Relaxed structures: TaNb2CN2

Biaxial strain was applied to TaNb2CN2 in the (100) plane. Positive strain is tensile. Indices refer to the conventional cell of the ordered crystal (C2). The atoms and the rest of the lattice relaxed, so that the only stress is the imposed one.

TaNb2CN2 (C2), +1.2% biaxial strain in the (100) plane, relaxed in LDA (VASP):
{"group": "C2", "cell": {"a": 6.353, "b": 5.166, "c": 4.144, "beta": 106.79}, "sites": [["C", "2a", 0, 0.9987, 0], ["N", "4c", 0.1683, 0.5012, 0.3351], ["Nb", "4c", 0.1657, 0.333, 0.8328], ["Ta", "2b", 0, 0.8328, 0.5]]}

TaNb2CN2 (C2), +2.4% biaxial strain in the (100) plane, relaxed in LDA (VASP):
{"group": "C2", "cell": {"a": 6.315, "b": 5.227, "c": 4.193, "beta": 107.14}, "sites": [["C", "2a", 0, 0.9992, 0], ["N", "4c", 0.1683, 0.5017, 0.3353], ["Nb", "4c", 0.1655, 0.3323, 0.8325], ["Ta", "2b", 0, 0.8327, 0.5]]}

TaNb2CN2 (C2), +3.6% biaxial strain in the (100) plane, relaxed in LDA (VASP):
{"group": "C2", "cell": {"a": 6.277, "b": 5.288, "c": 4.242, "beta": 107.49}, "sites": [["C", "2a", 0, 0.9997, 0], ["N", "4c", 0.1682, 0.5023, 0.3356], ["Nb", "4c", 0.1653, 0.3316, 0.832], ["Ta", "2b", 0, 0.8326, 0.5]]}

TaNb2CN2 (C2), +3.6% biaxial strain in the (100) plane, other dimensions held, relaxed in LDA (VASP):
{"group": "C2", "cell": {"a": 6.41, "b": 5.288, "c": 4.242, "beta": 106.99}, "sites": [["C", "2a", 0, 0.9987, 0], ["N", "4c", 0.1684, 0.5015, 0.3357], ["Nb", "4c", 0.1656, 0.3325, 0.8326], ["Ta", "2b", 0, 0.8332, 0.5]]}
